Relaxed structures: Si2H7NS

Biaxial strain was applied to Si2H7NS in the (001) plane. Positive strain is tensile. The atoms and the rest of the lattice relaxed, so that the only stress is the imposed one.

Si2H7NS (Cc), -0.75% biaxial strain in the (001) plane, relaxed in r2SCAN+rVV10 (doubtful: the cells may differ in a second way, such as a distortion that only some of them made, so their differences needn't come from the stated change):
{"group": "Cc", "cell": {"a": 6.12, "b": 10.432, "c": 8.287, "beta": 101.51}, "sites": [["H", "4a", 0.0211, 0.3359, 0.7715], ["H", "4a", 0.1248, 0.4158, 0.3962], ["H", "4a", 0.1927, 0.3025, 0.9488], ["H", "4a", 0.1947, 0.1011, 0.5917], ["H", "4a", 0.2768, 0.4646, 0.1586], ["H", "4a", 0.2842, 0.2868, 0.7723], ["H", "4a", 0.31, 0.0444, 0.9002], ["N", "4a", 0.188, 0.3428, 0.8327], ["S", "4a", 0.1545, 0.1814, 0.1695], ["Si", "4a", 0.1472, 0.0262, 0.0087], ["Si", "4a", 0.2961, 0.4918, 0.3361]]}

Si2H7NS (Cc), -0.75% biaxial strain in the (001) plane, relaxed in rVV10 (doubtful: the cells may differ in a second way, such as a distortion that only some of them made, so their differences needn't come from the stated change):
{"group": "Cc", "cell": {"a": 6.148, "b": 10.517, "c": 8.346, "beta": 101.0}, "sites": [["H", "4a", 0.1943, 0.4553, 0.6037], ["H", "4a", 0.2121, 0.2117, 0.7308], ["H", "4a", 0.2234, 0.0393, 0.3358], ["H", "4a", 0.3012, 0.4001, 0.9077], ["H", "4a", 0.3082, 0.2001, 0.5541], ["H", "4a", 0.378, 0.0815, 0.097], ["H", "4a", 0.4778, 0.1653, 0.7314], ["N", "4a", 0.3117, 0.1581, 0.6694], ["S", "4a", 0.3452, 0.3171, 0.3326], ["Si", "4a", 0.205, 0.0087, 0.1598], ["Si", "4a", 0.353, 0.4739, 0.4915]]}

Si2H7NS (Cc), +0.75% biaxial strain in the (001) plane, relaxed in r2SCAN+rVV10:
{"group": "Cc", "cell": {"a": 6.205, "b": 10.59, "c": 8.357, "beta": 105.52}, "sites": [["H", "4a", 0.1804, 0.4785, 0.567], ["H", "4a", 0.207, 0.2178, 0.7333], ["H", "4a", 0.2271, 0.0277, 0.3479], ["H", "4a", 0.2937, 0.2032, 0.5601], ["H", "4a", 0.3303, 0.4034, 0.8783], ["H", "4a", 0.3873, 0.0713, 0.1233], ["H", "4a", 0.4721, 0.1737, 0.7418], ["N", "4a", 0.3033, 0.1641, 0.6767], ["S", "4a", 0.3452, 0.3125, 0.3376], ["Si", "4a", 0.2071, 0.0014, 0.1707], ["Si", "4a", 0.3565, 0.4769, 0.4771]]}

Si2H7NS (Cc), +0.75% biaxial strain in the (001) plane, relaxed in rVV10:
{"group": "Cc", "cell": {"a": 6.232, "b": 10.676, "c": 8.416, "beta": 104.79}, "sites": [["H", "4a", 0.0275, 0.3263, 0.7557], ["H", "4a", 0.1128, 0.4308, 0.3849], ["H", "4a", 0.1738, 0.0965, 0.6231], ["H", "4a", 0.2042, 0.294, 0.9361], ["H", "4a", 0.2742, 0.4678, 0.1585], ["H", "4a", 0.2937, 0.2836, 0.7621], ["H", "4a", 0.3168, 0.0206, 0.9287], ["N", "4a", 0.1957, 0.3353, 0.8208], ["S", "4a", 0.1545, 0.1882, 0.1596], ["Si", "4a", 0.1438, 0.022, 0.0227], ["Si", "4a", 0.2931, 0.4982, 0.3339]]}

Si2H7NS (Cc), +1.5% biaxial strain in the (001) plane, relaxed in r2SCAN+rVV10:
{"group": "Cc", "cell": {"a": 6.262, "b": 10.669, "c": 8.342, "beta": 105.57}, "sites": [["H", "4a", 0.1839, 0.4827, 0.5668], ["H", "4a", 0.2075, 0.2158, 0.7374], ["H", "4a", 0.2267, 0.0301, 0.3448], ["H", "4a", 0.2938, 0.2045, 0.5637], ["H", "4a", 0.332, 0.4044, 0.8739], ["H", "4a", 0.3849, 0.069, 0.1187], ["H", "4a", 0.47, 0.1726, 0.745], ["N", "4a", 0.3029, 0.1637, 0.6793], ["S", "4a", 0.3442, 0.3128, 0.3401], ["Si", "4a", 0.2066, 0.0008, 0.1682], ["Si", "4a", 0.3575, 0.4781, 0.4758]]}

Si2H7NS (Cc), +1.5% biaxial strain in the (001) plane, relaxed in rVV10:
{"group": "Cc", "cell": {"a": 6.289, "b": 10.756, "c": 8.399, "beta": 105.0}, "sites": [["H", "4a", 0.1862, 0.4835, 0.5702], ["H", "4a", 0.2067, 0.2152, 0.741], ["H", "4a", 0.2265, 0.0336, 0.3393], ["H", "4a", 0.2955, 0.2067, 0.5669], ["H", "4a", 0.3287, 0.405, 0.8728], ["H", "4a", 0.3854, 0.0669, 0.112], ["H", "4a", 0.4703, 0.1729, 0.7475], ["N", "4a", 0.3036, 0.1644, 0.6816], ["S", "4a", 0.3433, 0.3121, 0.3422], ["Si", "4a", 0.2068, 0.001, 0.1642], ["Si", "4a", 0.3571, 0.4789, 0.4761]]}

Si2H7NS (Cc), +1.5% biaxial strain in the (001) plane, other dimensions held, relaxed in r2SCAN+rVV10:
{"group": "Cc", "cell": {"a": 6.263, "b": 10.669, "c": 8.381, "beta": 105.95}, "sites": [["H", "4a", 0.185, 0.4781, 0.5679], ["H", "4a", 0.2067, 0.217, 0.7326], ["H", "4a", 0.2284, 0.027, 0.3473], ["H", "4a", 0.2919, 0.2024, 0.5602], ["H", "4a", 0.33, 0.4052, 0.8779], ["H", "4a", 0.3872, 0.0697, 0.124], ["H", "4a", 0.4696, 0.1733, 0.742], ["N", "4a", 0.3019, 0.1636, 0.6765], ["S", "4a", 0.344, 0.3125, 0.3381], ["Si", "4a", 0.2076, 0.0011, 0.1703], ["Si", "4a", 0.3577, 0.476, 0.477]]}

Si2H7NS (Cc), +1.5% biaxial strain in the (001) plane, other dimensions held, relaxed in rVV10:
{"group": "Cc", "cell": {"a": 6.289, "b": 10.756, "c": 8.489, "beta": 104.78}, "sites": [["H", "4a", 0.1852, 0.4992, 0.5636], ["H", "4a", 0.2051, 0.2147, 0.7499], ["H", "4a", 0.2239, 0.0397, 0.3287], ["H", "4a", 0.2973, 0.2133, 0.5781], ["H", "4a", 0.3357, 0.4036, 0.862], ["H", "4a", 0.3841, 0.0597, 0.1015], ["H", "4a", 0.4692, 0.174, 0.7558], ["N", "4a", 0.3034, 0.167, 0.689], ["S", "4a", 0.3423, 0.3123, 0.3536], ["Si", "4a", 0.206, 0.0021, 0.659], ["Si", "4a", 0.3576, 0.4852, 0.4726]]}
